Relaxed structures from a DFT study of Gd on Si's site in ZrSiO4 (I41/amd)

They can include metastable forms and reference structures, such as a clean host or a free molecule. Learned potentials proposed many of the starting structures, and made any amorphous part.

A periodic cell (GdO168Si41Zr42, charge -1), relaxed in r2SCAN:
252
Lattice="-13.2452 0 5.988 -6.6226 -13.2452 0 3.3113 3.3113 14.9701" pbc="T T T"
O -4.549 -8.277 0.304
Si -3.328 -4.977 0.745
O -6.601 -12.775 0.99
O -9.93 -12.811 1.828
O -3.346 -6.209 1.811
O -3.323 -3.76 1.819
Si -6.635 -4.952 2.235
Zr -3.3 -1.647 2.243
Gd -6.171 -11.088 2.264
O -5.475 -8.501 2.595
O -7.885 -8.274 2.665
O -5.4 -1.65 2.674
O -1.221 -1.639 2.663
O -12.03 -11.583 3.328
O -7.849 -4.968 3.315
O -5.413 -4.968 3.304
O -7.833 -11.589 3.513
Si -6.658 -8.301 3.717
Zr -9.948 -4.974 3.743
Zr -3.321 -4.972 3.73
Si -6.619 -1.655 3.747
Zr -9.827 -11.599 3.774
O -3.375 -7.086 4.145
O -9.952 -9.5 4.159
O -9.952 -7.059 4.171
O -9.939 -2.875 4.163
O -3.311 -2.89 4.167
O -3.311 -0.454 4.178
O -13.258 -9.491 4.819
O -6.581 -9.548 4.767
O -13.26 -7.058 4.822
O -6.592 -7.082 4.777
O -6.618 -2.884 4.808
O -6.635 -0.441 4.823
O -0.116 -0.533 4.914
Zr -13.234 -11.588 5.234
Si -9.943 -8.287 5.231
Zr -6.633 -4.975 5.222
Si -9.941 -1.662 5.245
Si -3.318 -1.672 5.244
Zr -6.609 -11.689 5.318
Zr -13.254 -4.945 5.259
O -4.542 -4.977 5.645
O -2.101 -4.988 5.647
O -11.168 -11.589 5.682
O -17.813 -11.549 5.69
O -15.353 -11.55 5.695
O -11.159 -4.972 5.664
O -8.72 -4.976 5.659
O -8.723 -11.615 5.756
O -15.365 -8.333 6.324
O -11.156 -8.286 6.316
O -8.712 -8.296 6.293
O -4.534 -8.3 6.329
O -11.155 -1.667 6.317
O -8.714 -1.68 6.306
O -4.545 -1.663 6.308
O -2.117 -1.698 6.339
Zr -13.251 -8.281 6.729
Zr -6.624 -8.311 6.725
Si -9.939 -4.974 6.733
Si -3.322 -4.975 6.714
Zr -6.633 -1.663 6.735
Zr -13.249 -1.526 6.714
Si -16.577 -11.622 6.752
Si -9.967 -11.595 6.766
O -6.643 -6.21 7.133
O -6.635 -3.767 7.139
O -13.241 -10.371 7.167
O -6.65 -10.373 7.189
O -13.262 -6.196 7.161
O -13.25 -3.741 7.16
O -6.623 0.431 7.164
O 0.006 0.403 7.218
O -9.962 -10.372 7.836
O -9.94 -6.2 7.798
O -3.321 -6.191 7.785
O -9.94 -3.76 7.81
O -3.329 -3.754 7.786
O -9.916 0.394 7.804
O -3.348 0.431 7.837
O -16.786 -10.438 7.873
Si -13.236 -11.595 8.236
Zr -16.579 -8.299 8.228
Zr -9.944 -8.286 8.232
Zr -3.314 -8.275 8.245
Si -13.257 -4.959 8.22
Si -6.643 -4.989 8.207
Zr -9.941 -1.665 8.246
Zr -3.323 -1.651 8.23
Si 0.007 1.651 8.254
O -7.854 -8.282 8.647
O -7.839 -1.685 8.639
O -14.493 -8.309 8.656
O -12.044 -8.286 8.654
O -5.412 -8.283 8.656
O -5.409 -1.654 8.653
O -1.224 -1.677 8.663
O -12.018 -1.614 8.696
O -14.444 -11.59 9.314
O -12.016 -11.596 9.312
O -14.481 -4.991 9.293
O -12.038 -4.992 9.297
O -7.857 -4.982 9.288
O -5.42 -4.985 9.268
O -1.217 1.646 9.32
O 1.237 1.668 9.308
Si -13.265 -8.298 9.724
Si -6.637 -8.282 9.722
Zr -9.95 -4.984 9.723
Zr -3.321 -4.945 9.673
Si -13.261 -1.664 9.738
Si -6.631 -1.658 9.721
Si 0 -1.661 9.728
Zr -3.307 1.657 9.739
O -18.428 -12.093 9.773
Zr -16.51 -11.659 9.904
O -9.952 -7.069 10.148
O -3.306 -7.036 10.139
O -3.334 -2.849 10.123
O -16.563 -9.516 10.166
O -9.942 -9.5 10.163
O -9.949 -2.92 10.173
O -9.766 -0.503 10.193
O -3.312 -0.422 10.156
O -13.251 -9.512 10.804
O -6.644 -9.502 10.793
O -13.269 -7.078 10.791
O -6.647 -7.058 10.787
O -13.247 -2.923 10.774
O -6.634 -2.879 10.785
O -6.631 -0.443 10.801
O 0.001 -0.44 10.796
Si -16.574 -8.293 11.228
Si -9.953 -8.279 11.229
Si -3.317 -8.256 11.212
Zr -13.25 -4.989 11.207
Zr -6.638 -4.969 11.198
Si -3.317 -1.644 11.216
Zr -6.592 1.647 11.23
Zr 0.001 1.649 11.225
Si -9.91 -1.709 11.251
O -2.082 -4.826 11.536
O -11.166 -4.991 11.646
O -8.729 -4.989 11.645
O -4.543 -4.895 11.571
O 2.088 1.616 11.635
O -15.283 -11.61 11.727
O -4.524 1.663 11.659
O -2.091 1.655 11.654
O -17.739 -11.485 11.873
O -4.564 -8.249 12.249
O -15.346 -8.274 12.29
O -11.174 -8.282 12.296
O -8.738 -8.271 12.302
O -11.148 -1.651 12.3
O -8.709 -1.715 12.342
O -4.537 -1.634 12.286
O -2.093 -1.642 12.283
Si -3.295 -4.881 12.601
Zr -13.257 -8.292 12.723
Zr -6.657 -8.289 12.714
Si -9.948 -4.979 12.719
Zr -13.257 -1.693 12.732
Zr -6.625 -1.659 12.723
Zr -0.002 -1.662 12.72
Si -3.303 1.67 12.729
Si -9.858 1.671 12.83
O -6.66 -10.395 13.118
O -13.238 -6.208 13.133
O -6.619 -6.18 13.14
O -13.239 -3.772 13.129
O -6.684 -3.743 13.099
O -0.002 0.422 13.15
O -13.227 -10.376 13.16
O -6.598 0.428 13.161
O -3.194 -6.134 13.563
O -3.331 -3.683 13.706
O -9.932 -10.358 13.799
O -9.957 -6.196 13.794
O -9.955 -3.76 13.792
O -3.309 0.45 13.796
O -16.425 -10.358 13.889
O -9.863 0.426 13.864
Zr -3.397 -8.255 14.144
Zr -9.95 -8.273 14.233
Si -13.242 -4.989 14.2
Si -6.676 -4.942 14.19
Zr -9.932 -1.669 14.241
Zr -3.318 -1.614 14.212
Si -6.602 1.649 14.232
Si -0.007 1.65 14.214
O -5.496 -8.399 14.549
O -14.469 -8.275 14.646
O -12.036 -8.284 14.649
O -12.024 -1.675 14.649
O -5.406 -1.662 14.644
O -1.233 -1.652 14.639
O -7.887 -8.271 14.667
O -7.84 -1.667 14.658
O -14.47 -4.98 15.249
O -5.469 -4.797 15.247
O -12.034 -4.978 15.285
O -7.885 -4.983 15.272
O -7.81 1.643 15.316
O -5.382 1.657 15.301
O -1.225 1.656 15.29
O 1.208 1.659 15.284
Zr -3.378 -4.909 15.522
Si -13.253 -8.283 15.722
Si -6.631 -8.295 15.709
O -3.806 -6.83 15.651
Zr -9.949 -4.977 15.72
Si -6.621 -1.66 15.725
Zr -3.304 1.676 15.731
Zr -9.911 1.649 15.751
O -9.94 -2.888 16.149
O -3.318 -2.846 16.125
O -3.322 -0.411 16.146
O -16.572 -9.488 16.154
O -9.952 -9.491 16.157
O -9.963 -7.057 16.154
O -9.938 -0.454 16.158
O -13.247 -9.5 16.797
O -13.257 -7.057 16.785
O -6.581 -7.051 16.751
O -13.234 -2.877 16.789
O -6.647 -2.868 16.808
O -6.61 -0.436 16.792
Si -9.937 -8.273 17.236
Zr -13.246 -4.965 17.19
Zr -6.635 -4.974 17.199
Si -9.941 -1.671 17.227
Zr -6.613 1.653 17.221
O -11.161 -4.962 17.641
O -8.725 -4.966 17.639
O -8.711 1.625 17.629
O -4.529 1.659 17.649
O -15.336 -8.286 18.257
O -11.17 -8.277 18.302
O -11.163 -1.666 18.295
O -8.722 -1.663 18.297
Zr -13.268 -8.271 18.721
Si -9.941 -4.961 18.714
Si -9.939 1.627 18.695
O -13.266 -6.179 19.108
O -13.246 -3.749 19.138
O -6.631 2.881 19.153
O -9.958 2.875 19.7
O -9.936 0.427 19.778
Si -13.26 -4.977 20.198
O -12.041 -1.674 20.636

A periodic cell (GdO168Si41Zr42, charge +1), relaxed in r2SCAN:
252
Lattice="-13.2452 0 5.988 -6.6226 -13.2452 0 3.3113 3.3113 14.9701" pbc="T T T"
O -4.519 -8.264 0.332
Si -3.301 -4.955 0.745
O -6.755 -12.911 0.937
O -6.617 -10.312 0.986
O -9.882 -12.807 1.818
O -3.305 -6.178 1.82
O -3.308 -3.745 1.828
Si -6.615 -4.98 2.244
Zr -3.292 -1.647 2.245
Gd -5.983 -11.706 2.384
O -5.386 -8.418 2.717
O -7.838 -8.285 2.664
O -5.39 -1.653 2.675
O -1.217 -1.667 2.673
O -12.018 -11.589 3.307
O -7.834 -4.973 3.32
O -5.396 -4.971 3.32
O -7.783 -11.587 3.536
Zr -9.873 -11.584 3.735
Zr -9.928 -4.971 3.737
Zr -3.309 -4.949 3.743
Si -6.612 -1.658 3.743
Si -6.638 -8.308 3.753
O -9.928 -9.5 4.18
O -9.922 -7.059 4.167
O -3.317 -7.062 4.153
O -9.916 -2.874 4.168
O -3.304 -2.869 4.171
O -3.299 -0.427 4.179
O -13.252 -9.497 4.811
O -13.245 -7.064 4.813
O -6.609 -7.065 4.803
O -6.615 -2.876 4.817
O -6.626 -0.44 4.815
O -0.017 -0.407 4.842
O -6.686 -9.499 4.87
Zr -13.242 -11.588 5.198
Si -9.928 -8.275 5.243
Zr -13.235 -4.976 5.236
Zr -6.62 -4.97 5.226
Si -9.925 -1.651 5.234
Si -3.301 -1.65 5.244
Zr -6.892 -11.585 5.43
O -17.794 -11.613 5.664
O -15.319 -11.588 5.696
O -11.214 -11.59 5.675
O -11.147 -4.976 5.66
O -8.708 -4.966 5.667
O -4.529 -4.962 5.657
O -2.087 -4.961 5.657
O -8.845 -11.577 5.757
O -15.34 -8.315 6.321
O -11.149 -8.269 6.314
O -8.716 -8.269 6.329
O -4.52 -8.325 6.273
O -11.138 -1.663 6.316
O -4.521 -1.656 6.315
O -2.082 -1.658 6.32
O -8.715 -1.619 6.324
Si -16.565 -11.586 6.693
Zr -13.233 -8.272 6.728
Zr -6.62 -8.258 6.735
Si -9.932 -4.971 6.732
Si -3.309 -4.962 6.726
Zr -13.263 -1.653 6.656
Zr -6.606 -1.66 6.73
Si -10.063 -11.587 6.804
O -6.62 -6.18 7.148
O -13.164 -10.361 7.154
O -6.663 -10.367 7.227
O -13.245 -6.194 7.162
O -13.216 -3.75 7.167
O -6.629 -3.739 7.154
O -6.543 0.431 7.154
O -0.123 0.416 7.248
O -16.668 -10.409 7.839
O -9.982 -10.359 7.848
O -9.933 -6.178 7.817
O -3.316 -6.189 7.789
O -9.941 -3.744 7.805
O -3.311 -3.748 7.803
O -3.354 0.432 7.848
O -10.055 0.483 7.842
Si -13.054 -11.588 8.187
Zr -9.931 -8.269 8.244
Zr -3.304 -8.265 8.215
Zr -16.557 -8.232 8.229
Si -13.24 -4.969 8.229
Si -6.627 -4.96 8.223
Zr -9.929 -1.689 8.227
Zr -3.305 -1.659 8.246
Si -0.003 1.651 8.291
O -14.457 -8.299 8.643
O -5.398 -8.273 8.641
O -12.018 -8.271 8.662
O -7.838 -8.265 8.658
O -5.401 -1.657 8.658
O -1.216 -1.689 8.664
O -7.843 -1.619 8.651
O -12.022 -1.455 8.676
O -14.267 -11.589 9.269
O -11.916 -11.587 9.328
O -14.46 -4.97 9.303
O -12.022 -4.972 9.306
O -7.848 -4.955 9.293
O -5.406 -4.964 9.288
O 1.25 1.638 9.3
O -1.201 1.675 9.367
Zr -16.167 -11.575 9.64
Si -13.242 -8.285 9.725
Si -6.613 -8.278 9.725
Zr -9.935 -4.967 9.736
Zr -3.31 -4.959 9.714
Si 0.009 -1.661 9.73
Si -13.255 -1.622 9.737
Si -6.62 -1.639 9.727
Zr -3.245 1.659 9.775
O -16.408 -9.506 10.141
O -3.309 -7.06 10.128
O -3.312 -2.868 10.146
O -9.956 -2.841 10.134
O -9.912 -9.493 10.174
O -9.93 -7.051 10.16
O -9.843 -0.388 10.155
O -3.285 -0.433 10.174
O -18.143 -11.463 10.466
O -13.232 -9.513 10.795
O -6.609 -9.502 10.793
O -13.252 -7.066 10.797
O -6.623 -7.052 10.789
O -13.212 -2.861 10.786
O -6.633 -2.859 10.795
O -6.61 -0.41 10.794
O 0.006 -0.438 10.797
Si -16.524 -8.285 11.212
Si -9.926 -8.269 11.235
Si -3.308 -8.282 11.201
Zr -13.241 -4.965 11.212
Zr -6.621 -4.963 11.211
Si -3.3 -1.66 11.234
Si -9.916 -1.625 11.218
Zr -6.501 1.661 11.263
Zr 0.03 1.654 11.251
O -15.344 -11.566 11.615
O -11.153 -4.965 11.644
O -8.72 -4.953 11.638
O -4.533 -4.927 11.61
O -2.086 -4.934 11.613
O -4.483 1.655 11.682
O -2.059 1.655 11.688
O -11.303 1.343 11.856
O -15.323 -8.259 12.301
O -11.153 -8.277 12.296
O -8.71 -8.27 12.308
O -4.542 -8.28 12.255
O -8.702 -1.655 12.295
O -2.08 -1.669 12.304
O -11.142 -1.626 12.286
O -4.527 -1.65 12.297
Zr -13.235 -8.266 12.724
Zr -6.625 -8.273 12.714
Si -9.934 -4.97 12.717
Si -3.311 -4.939 12.678
Zr -13.236 -1.67 12.73
Zr -6.611 -1.665 12.723
Zr 0.01 -1.664 12.721
Si -9.855 1.639 12.749
Si -3.266 1.652 12.763
O -13.219 -10.374 13.138
O -6.605 -10.377 13.146
O -13.237 -6.183 13.134
O -6.635 -6.176 13.124
O -13.236 -3.748 13.132
O -6.629 -3.744 13.135
O -6.607 0.446 13.137
O 0.002 0.429 13.143
O -3.321 -6.176 13.701
O -16.561 -10.366 13.752
O -9.919 -10.367 13.814
O -9.933 -6.188 13.788
O -9.935 -3.75 13.787
O -3.309 -3.737 13.77
O -9.895 0.425 13.789
O -3.292 0.428 13.817
Zr -9.926 -8.278 14.226
Zr -3.366 -8.278 14.184
Si -13.238 -4.967 14.21
Si -6.634 -4.966 14.208
Zr -9.921 -1.685 14.218
Zr -3.299 -1.668 14.234
Si -0.004 1.647 14.218
Si -6.601 1.658 14.221
O -14.462 -8.285 14.634
O -12.024 -8.277 14.636
O -5.439 -8.25 14.591
O -12.021 -1.655 14.635
O -7.832 -1.658 14.639
O -5.397 -1.658 14.641
O -1.206 -1.653 14.644
O -7.849 -8.279 14.667
O -14.462 -4.967 15.272
O -12.022 -4.966 15.283
O -7.848 -4.972 15.286
O -5.416 -4.955 15.275
O 1.212 1.61 15.282
O -7.835 1.662 15.268
O -5.39 1.651 15.294
O -1.218 1.664 15.295
Si -13.243 -8.282 15.707
Si -6.606 -8.274 15.717
Zr -9.931 -4.979 15.717
Zr -3.327 -5.011 15.66
Si -6.614 -1.66 15.716
Zr -9.913 1.641 15.72
Zr -3.298 1.652 15.733
O -16.552 -9.506 16.115
O -9.94 -9.499 16.145
O -9.94 -7.064 16.138
O -9.929 -2.886 16.134
O -3.287 -2.886 16.148
O -9.924 -0.456 16.125
O -3.304 -0.441 16.151
O -13.241 -9.502 16.779
O -13.245 -7.062 16.78
O -6.584 -7.059 16.796
O -13.227 -2.879 16.79
O -6.616 -2.878 16.788
O -6.612 -0.438 16.786
Si -9.932 -8.28 17.215
Zr -13.241 -4.966 17.203
Zr -6.61 -4.971 17.212
Si -9.926 -1.668 17.209
Zr -6.601 1.647 17.207
O -11.15 -4.971 17.633
O -8.708 -4.972 17.638
O -11.13 1.605 17.603
O -8.693 1.604 17.595
O -4.519 1.648 17.64
O -15.33 -8.279 18.254
O -11.161 -8.278 18.284
O -11.145 -1.665 18.282
O -8.705 -1.668 18.279
Zr -13.262 -8.283 18.68
Si -9.932 -4.97 18.705
Si -9.908 1.616 18.669
O -13.256 -6.2 19.137
O -13.231 -3.757 19.135
O -6.618 2.878 19.129
O -9.913 2.856 19.677
O -9.917 0.41 19.755
Si -13.244 -4.976 20.207
O -12.013 -1.656 20.636

A periodic cell (GdO168Si41Zr42, charge +3), relaxed in r2SCAN:
252
Lattice="-13.2452 0 5.988 -6.6226 -13.2452 0 3.3113 3.3113 14.9701" pbc="T T T"
O -4.582 -8.397 0.365
Si -3.304 -4.951 0.735
O -7.265 -10.504 0.959
O -9.974 -12.808 1.812
O -3.32 -6.182 1.805
O -3.287 -3.743 1.816
O -7.419 -11.817 1.884
Gd -5.504 -10.486 2.241
Zr -3.317 -1.654 2.234
Si -6.611 -4.879 2.252
O -7.847 -8.215 2.617
O -5.44 -8.234 2.62
O -1.18 -1.593 2.621
O -5.395 -1.634 2.67
O -7.823 -11.515 3.162
O -12.047 -11.58 3.321
O -7.828 -4.945 3.314
O -5.388 -4.95 3.309
Zr -10.001 -11.593 3.698
Si -6.669 -8.209 3.734
Zr -9.925 -4.97 3.743
Si -6.615 -1.641 3.742
Zr -3.302 -4.948 3.751
O -9.922 -9.504 4.111
O -3.3 -7.08 4.149
O -3.284 -2.865 4.146
O -3.285 -0.432 4.146
O -9.929 -7.07 4.152
O -9.929 -2.865 4.17
O -6.527 -9.583 4.591
O -13.264 -9.529 4.811
O -13.245 -7.1 4.814
O -6.631 -7.059 4.836
O -6.606 -2.866 4.808
O -6.621 -0.423 4.816
O -0.058 -0.467 4.853
Si -9.911 -8.3 5.209
Zr -13.235 -5.027 5.214
Zr -6.616 -4.943 5.245
Si -3.291 -1.649 5.229
Zr -6.467 -11.668 5.277
Zr -13.241 -11.608 5.255
Si -9.932 -1.653 5.25
O -8.655 -11.586 5.533
O -15.456 -11.613 5.614
O -11.124 -11.59 5.641
O -4.522 -4.968 5.648
O -2.089 -4.965 5.645
O -11.152 -4.984 5.662
O -8.708 -4.973 5.651
O -18.076 -11.613 6.149
O -15.363 -8.306 6.321
O -11.13 -8.318 6.284
O -8.67 -8.321 6.257
O -4.538 -8.298 6.301
O -11.15 -1.661 6.334
O -8.704 -1.673 6.312
O -2.076 -1.681 6.306
O -4.519 -1.648 6.29
Si -9.846 -11.598 6.663
Zr -13.212 -8.316 6.71
Si -9.925 -4.992 6.726
Si -3.303 -4.968 6.726
Zr -6.604 -1.665 6.735
Si -16.549 -11.69 6.783
Zr -6.603 -8.275 6.758
Zr -13.225 -1.845 6.768
O -13.258 -10.396 7.148
O -6.566 -10.374 7.131
O -13.245 -6.241 7.146
O -6.611 -3.757 7.148
O -6.628 0.434 7.149
O -6.611 -6.193 7.159
O -13.238 -3.818 7.164
O 0.065 0.429 7.171
O -9.847 -10.385 7.749
O -3.222 0.431 7.744
O -9.912 -6.223 7.781
O -3.302 -6.193 7.788
O -9.936 -3.776 7.802
O -3.308 -3.75 7.799
O -16.537 -10.422 7.851
O -9.798 0.373 7.866
Si -13.194 -11.606 8.236
Si -6.553 -11.582 8.232
Zr -9.907 -8.308 8.204
Zr -3.289 -8.277 8.224
Zr -16.434 -8.193 8.238
Si -13.239 -5.05 8.24
Si -6.615 -4.972 8.23
Zr -3.288 -1.653 8.212
Zr -9.887 -1.706 8.253
O -12.001 -8.315 8.629
O -7.815 -8.29 8.632
O -12.023 -1.606 8.636
O -5.379 -1.643 8.644
O -14.427 -8.303 8.656
O -5.38 -8.281 8.659
O -7.808 -1.691 8.653
O -1.196 -1.67 8.655
O -14.382 -11.596 9.341
O -11.95 -11.604 9.268
O -14.468 -5.012 9.289
O -12.016 -5.017 9.291
O -7.838 -4.971 9.296
O -5.397 -4.972 9.299
O -1.158 1.657 9.29
O 1.28 1.669 9.317
O -18.435 -11.95 9.603
Si -13.195 -8.303 9.728
Si -6.607 -8.283 9.723
Zr -9.925 -5.01 9.72
Zr -3.313 -4.951 9.711
Si -6.589 -1.662 9.728
Si 0.019 -1.668 9.735
Si -13.234 -1.642 9.73
Zr -3.243 1.645 9.68
Zr -16.39 -11.732 9.92
O -16.638 -9.526 10.114
O -9.918 -9.516 10.118
O -9.933 -7.086 10.125
O -3.263 -7.041 10.138
O -3.283 -0.43 10.121
O -9.943 -2.931 10.158
O -3.299 -2.871 10.151
O -9.815 -0.525 10.205
O -13.212 -9.521 10.794
O -6.613 -9.503 10.793
O -13.23 -7.077 10.786
O -6.629 -7.064 10.791
O -13.23 -2.895 10.758
O -6.592 -2.881 10.798
O -6.602 -0.442 10.803
O 0.035 -0.449 10.807
Si -16.574 -8.313 11.208
Si -9.947 -8.301 11.197
Si -3.271 -8.253 11.199
Zr -13.235 -4.982 11.219
Zr -6.628 -4.971 11.215
Si -3.295 -1.639 11.206
Zr -6.522 1.641 11.243
Zr 0.035 1.639 11.227
Si -9.905 -1.744 11.263
O -11.154 -4.988 11.639
O -8.714 -4.989 11.645
O -4.537 -4.967 11.646
O -4.476 1.664 11.631
O -2.048 1.657 11.624
O -15.24 -11.616 11.732
O -2.095 -4.967 11.655
O 2.12 1.709 11.717
O -17.669 -11.592 11.806
O -4.522 -8.245 12.247
O -15.342 -8.327 12.264
O -11.161 -8.295 12.273
O -8.732 -8.289 12.272
O -11.14 -1.674 12.308
O -8.693 -1.727 12.335
O -4.511 -1.619 12.287
O -2.079 -1.629 12.288
Zr -13.245 -8.294 12.706
Zr -6.681 -8.308 12.684
Si -9.938 -4.977 12.714
Si -3.321 -4.937 12.705
Zr -13.234 -1.685 12.736
Zr -6.608 -1.662 12.726
Zr 0.008 -1.675 12.727
Si -3.259 1.688 12.7
Si -9.818 1.644 12.836
O -6.643 -10.401 13.119
O -13.255 -6.201 13.136
O -13.242 -3.765 13.132
O -6.64 -3.756 13.125
O -13.206 -10.38 13.16
O -6.62 -6.211 13.153
O -6.571 0.426 13.165
O 0.033 0.41 13.156
O -9.903 -10.35 13.781
O -9.944 -6.194 13.787
O -3.335 -6.129 13.829
O -9.943 -3.763 13.793
O -3.321 -3.69 13.765
O -3.274 0.476 13.781
O -16.452 -10.37 13.873
O -9.834 0.414 13.876
Zr -3.435 -8.237 14.066
Zr -9.948 -8.268 14.197
Si -13.253 -4.982 14.21
Si -6.668 -4.97 14.193
Zr -9.913 -1.673 14.247
Zr -3.3 -1.556 14.18
Si -6.589 1.648 14.237
Si 0.023 1.643 14.212
O -5.478 -8.458 14.534
O -14.455 -8.279 14.624
O -12.02 -8.281 14.628
O -7.879 -8.279 14.619
O -5.376 -1.66 14.649
O -1.218 -1.646 14.643
O -12.005 -1.677 14.655
O -7.819 -1.664 14.656
O -14.467 -4.968 15.29
O -12.039 -4.975 15.289
O -7.867 -4.97 15.285
O -5.44 -4.904 15.262
O -7.798 1.644 15.332
O -5.37 1.657 15.306
O -1.192 1.653 15.293
O 1.249 1.659 15.29
Zr -3.423 -4.712 15.636
Si -13.238 -8.282 15.69
Si -6.65 -8.306 15.672
Zr -9.961 -4.971 15.702
Si -6.601 -1.656 15.721
Zr -3.293 1.701 15.71
Zr -9.889 1.654 15.782
O -9.932 -9.484 16.138
O -9.947 -7.048 16.138
O -9.925 -2.887 16.147
O -3.297 -2.779 16.121
O -3.297 -0.371 16.139
O -16.506 -9.487 16.159
O -9.921 -0.436 16.192
O -6.631 -7.067 16.727
O -13.231 -9.494 16.781
O -13.239 -7.068 16.775
O -13.241 -2.886 16.806
O -6.607 -2.876 16.794
O -6.604 -0.44 16.802
Si -9.938 -8.265 17.199
Zr -13.261 -4.966 17.21
Zr -6.673 -4.965 17.193
Si -9.924 -1.675 17.227
Zr -6.604 1.642 17.227
O -11.184 -4.989 17.648
O -8.735 -4.988 17.635
O -8.695 1.707 17.708
O -4.53 1.685 17.653
O -15.334 -8.253 18.332
O -11.15 -8.279 18.282
O -11.141 -1.698 18.305
O -8.706 -1.687 18.301
Zr -13.191 -8.291 18.628
Si -9.956 -4.999 18.702
Si -9.914 1.689 18.784
O -13.302 -6.247 19.157
O -13.294 -3.788 19.172
O -6.66 2.908 19.174
O -9.912 0.422 19.809
O -9.922 2.885 19.937
Si -13.292 -5.024 20.226
O -12.011 -1.673 20.636
